Triclinic LiMn8O16 from first principles

The starting structure is Materials Project mp-1222484.

Method
VASP relaxed the atoms and the lattice in PBE+U, with PBE PAW potentials (Li_sv, O, Mn_pv), a 520 eV cutoff, Gaussian smearing of 0.05 eV, U = 3.9 eV on Mn d and 4×4×3 k-points along the computed cell's own vectors. r2SCAN was run once at that geometry, with no U, from the same starting spins. The spins are collinear and spin–orbit coupling is left out, so no moment has an orbital part. An atom's moment is the part within a sphere round it, so the atoms' moments needn't add up to the cell's. In a test, such moments on V to Ni lay typically 0.2 to 0.4 μB from measured ordered moments. In a test, a search of spin orders like the one below ended with antiparallel spins for three in four known antiferromagnets, and with parallel ones for seven in eight ferromagnets.

Computing times, on virtual CPUs of a shared Intel Xeon server
Method | k-points | Work | Runs | Total CPU time
PBE+U (VASP) | 4×4×3 | 1 cell of 25 atoms, relaxed | 23 | 15 h
r2SCAN (VASP) | 4×4×3 | 1 cell of 25 atoms, fixed geometry | 1 | 2.4 h
A total includes any relaxation, mostly from another method's geometry, and further runs for band edges, spin states, other properties or references, whose cells and meshes can differ.

The PBE+U formation energy is against the pure elements, each relaxed by the same method but with no U on Mn. It includes the fitted corrections of Wang et al. (2021) that the Materials Project uses: −0.687 eV for each O and −1.668 eV for each Mn. In a test on known compounds, such values lay typically 0.05 eV per atom from measured enthalpies, and over 0.18 in one case of ten. It doesn't show whether the crystal is stable against other compounds.

Structure
The crystal is triclinic (P1). Its 25-atom cell in fractional coordinates:
a, b, c = 5.918, 5.827, 8.248 Å; α, β, γ = 89.52°, 89.04°, 88.84°
Li 0.4966 0.4943 0.4963
O 0.7067 0.9893 0.132
O 0.2253 0.5014 0.6401
O 0.2775 0.0026 0.1412
O 0.7823 0.5053 0.6363
O 0.4785 0.7584 0.3559
O 0.0005 0.2836 0.8607
O 0.4994 0.2182 0.3586
O 0.9935 0.7179 0.8598
O 0.2756 0.4977 0.1084
O 0.7921 0.0104 0.6133
O 0.7107 0.4928 0.1074
O 0.2222 0.9959 0.6124
O 0.4937 0.7173 0.8883
O 0.032 0.24 0.397
O 0.4999 0.2811 0.8876
O 0.009 0.7855 0.3918
Mn 0.2512 0.9998 0.3758
Mn 0.7476 0.4997 0.8748
Mn 0.7559 0.0018 0.3703
Mn 0.2468 0.5003 0.8767
Mn 0.4956 0.2448 0.1211
Mn 0.0015 0.7559 0.6255
Mn 0.4909 0.7464 0.1245
Mn 0.0082 0.2506 0.624

Spin moments in μB, in the same order of atoms:
PBE+U: 0.00 −0.12 −0.09 −0.13 −0.10 −0.01 −0.12 −0.10 −0.13 −0.13 −0.13 −0.14 −0.14 −0.14 −0.03 −0.15 −0.14 3.19 3.27 3.91 3.28 3.24 3.24 3.22 3.20
r2SCAN: 0.00 −0.02 −0.02 −0.03 −0.02 0.08 −0.02 −0.03 −0.03 −0.02 −0.03 −0.04 −0.04 −0.03 0.08 −0.04 −0.04 2.97 3.03 3.76 3.04 3.00 3.00 2.99 2.97

Results
Net spin moment of the 25-atom cell: PBE+U gives 25.00 μB, r2SCAN gives 24.98 μB
Formation energy: PBE+U gives −1.860 eV/atom
Volume: PBE+U gives 11.37 Å³ per atom

In PBE+U the state given has parallel spins, and a gap at the computed k-points. Its spins started with sizes of 5 μB on Mn. The crystal was first relaxed from a start with parallel spins, and two other patterns of signs were then tried at that geometry. The first state was taken further. The nearest other had antiparallel spins that don't cancel, with a net moment of 19.00 μB for this cell, and lay 17 meV per atom of Mn above it. An order that wasn't tried may lie lower. While the symmetry was kept, the lowest of these states had partly filled d levels and no gap. So it was relaxed again with no symmetry, which lets the d orbitals fill otherwise. That lowered it by 9 meV per atom, and gave the structure and values here. The orders weren't compared again. Any distortions of under 0.02 Å were then averaged out. The crystal started in the space group P-4m2 and ended in P1. That change may belong to this one state at 0 K, and need not be seen in a sample.